Relaxed structures: HfVH4

One point defect at a time was put into HfVH4: H vacancy (10-fold site); V vacancy; Hf-on-V antisite. The perfect cell has 24 atoms. Its lattice was held, and the atoms relaxed.

HfVH4 (R-3m), spin-polarized, relaxed in PBE (VASP):
{"group": "R-3m", "cell": {"a": 3.194, "c": 15.472}, "sites": [["H", "6c", 0, 0, 0.1321], ["H", "6c", 0, 0, 0.3823], ["Hf", "3a", 0, 0, 0], ["V", "3b", 0, 0, 0.5]]}

A neutral H vacancy (10-fold site) in HfVH4 (R-3m), 24-atom cell, spin-polarized, relaxed in PBE (VASP):
{"group": "R3m", "cell": {"a": 6.389, "c": 15.472}, "sites": [["H", "3a", 0, 0, 0.1302], ["H", "3a", 0, 0, 0.3829], ["H", "3a", 0, 0, 0.6182], ["H", "9b", 0.0004, 0.5002, 0.8679], ["H", "9b", 0.0006, 0.5003, 0.6169], ["H", "9b", 0.1674, 0.3349, 0.7151], ["H", "9b", 0.1711, 0.3422, 0.4672], ["Hf", "3a", 0, 0, 0.9972], ["Hf", "9b", 0.1667, 0.3334, 0.3337], ["V", "3a", 0, 0, 0.5006], ["V", "9b", 0.1672, 0.3344, 0.8333]]}

A neutral V vacancy in HfVH4 (R-3m), 24-atom cell, spin-polarized, relaxed in PBE (VASP):
{"group": "R-3m", "cell": {"a": 6.389, "c": 15.472}, "sites": [["H", "6c", 0, 0, 0.1312], ["H", "6c", 0, 0, 0.3832], ["H", "18h", 0.0018, 0.5009, 0.6177], ["H", "18h", 0.0135, 0.5068, 0.8671], ["Hf", "3a", 0, 0, 0], ["Hf", "9e", 0, 0.5, 0], ["V", "9d", 0, 0.5, 0.5]]}

A neutral Hf-on-V antisite in HfVH4 (R-3m), 24-atom cell, spin-polarized, relaxed in PBE (VASP):
{"group": "R-3m", "cell": {"a": 6.389, "c": 15.472}, "sites": [["H", "6c", 0, 0, 0.1318], ["H", "6c", 0, 0, 0.3741], ["H", "18h", 0.0004, 0.5002, 0.3819], ["H", "18h", 0.0182, 0.5091, 0.87], ["Hf", "3a", 0, 0, 0], ["Hf", "3b", 0, 0, 0.5], ["Hf", "9e", 0, 0.5, 0], ["V", "9d", 0, 0.5, 0.5]]}
